Crystal record: CuRhCo12Pd2 (Imm2)

CuRhCo12Pd2 was built from RhCo6Pt (P-6m2) by replacing Pt by Pd, then replacing 50% of the Rh by Cu in an ordered pattern.

Method
PBEsol: plane-wave DFT (VASP), gave the structure
PET-OMat-S: machine-learned potential, relaxed for itself
r2SCAN: meta-GGA DFT (Quantum ESPRESSO), at the PBEsol geometry

Computing times, on virtual CPUs of a shared Intel Xeon server
Method | k-points | One run
PBEsol (VASP) | 7×7×7 | not given
r2SCAN (Quantum ESPRESSO) | 7×7×7 | 71 min on 16 CPUs
PET-OMat-S | n/a | under 1 s on 1 CPU
One run is the wall time to compute the 16-atom cell from scratch, at fixed geometry with those k-points, plus any analysis of its bands, orbitals and charges, which differs between methods.

The density of states is a broadened average over interpolated bands, and can be 20% or more from the value at the Fermi level itself. The spins were started parallel, and another order may lie lower.

Properties
Formation energy (eV/atom): PBEsol gives 0.054, PET-OMat-S gives 0.048
Spin moment per atom (μB): PBEsol gives 1.36, r2SCAN gives 1.48
Volume per atom (Å³): PBEsol gives 11.28, PET-OMat-S gives 11.78
Bulk modulus (GPa): PET-OMat-S gives 167
Density of states within 0.4 eV of E_F (states/eV per atom): PBEsol gives 0.92, r2SCAN gives 0.64

It has no band gap in PBEsol, and the states at the Fermi level are mainly Co d.

Stability
At 0 K, PET-OMat-S finds no imaginary vibration in a supercell of 32 atoms. In PBEsol it is unstable against its elements.

Structure
Orthorhombic, Imm2 (No. 44), with a = 5.070 Å, b = 8.109 Å, c = 8.778 Å
Co 4c (0.239, 0, 0.256), 4c (0.263, 0, 0.751), 2a (0, 0, 0.494), 2b (0, 1/2, 0.490), 8e (0.243, 0.249, 0.414), 4d (0, 0.251, 0.171)
Cu 2b (0, 1/2, 0.000)
Rh 2a (0, 0, 0)
Pd 4d (0, 0.251, 0.667)